Monoclinic Au8Mg3 from first principles

Au8Mg3 was derived from Au8Ag3 (C2/m) by replacing Ag by Mg.

How was it computed?
Our DFT code relaxed the cell in r2SCAN, with our DFT code's soft PAW datasets, plane waves to 500 eV, Gaussian smearing of 0.1 eV. A copy was also relaxed with PBEsol (our DFT code) and the machine-learned potential PET-OMat-S.

Computing times, on virtual CPUs of a shared AMD EPYC server
Method | k-points | One run
r2SCAN (our DFT code) | 8×8×3 | 88 s on 1 CPU
PBEsol (our DFT code) | 8×8×3 | 59 s on 1 CPU
TM (VASP) | 8×8×3 | not given
r2SCAN+SOC (our DFT code) | 8×8×3 | 2.2 min on 4 CPUs
HSE06 (our DFT code) | 8×8×3 | 64 s on 8 CPUs
PET-OMat-S | n/a | under 1 s on 1 CPU
One run is the wall time to compute the 11-atom cell from scratch, at fixed geometry with those k-points, plus any analysis of its bands, orbitals and charges, which differs between methods.

The density of states is a broadened average over interpolated bands, and can be 20% or more from the value at the Fermi level itself.

Where are the atoms?
The crystal is monoclinic, C2/m (No. 12), with a = 9.375 Å, b = 4.011 Å, c = 10.449 Å, β = 104.4°. Its sites are Mg 2a (0, 0, 0), 4i (0.100, 0, 0.6416); Au 4i (0.180, 0, 0.2722), 4i (0.728, 0, 0.0904), 4i (0.371, 0, 0.5453), 4i (0.456, 0, 0.1808).

What does the calculation predict?
Property | r2SCAN | PBEsol | PET-OMat-S
Formation energy (eV/atom) | −0.426 | −0.432 | −0.439
Volume per atom (Å³) | 17.30 | 16.94 | 17.78
Bulk modulus (GPa) | 123 | 132 | 107
Density of states within 0.4 eV of E_F (states/eV per atom) | 0.26 | 0.26 | n/a
Shear modulus (GPa) | 34 | 39 | 30
Debye temperature from elasticity (K) | 200 | 213 | 187
Highest phonon at Γ (cm⁻¹) | n/a | 268 | 246

It has no band gap in r2SCAN. It has none in HSE06 either. The force field EAM has no result, as it relaxes the crystal to another structure.

What is known of its stability?
At 0 K, PBEsol finds no imaginary vibration at the zone centre.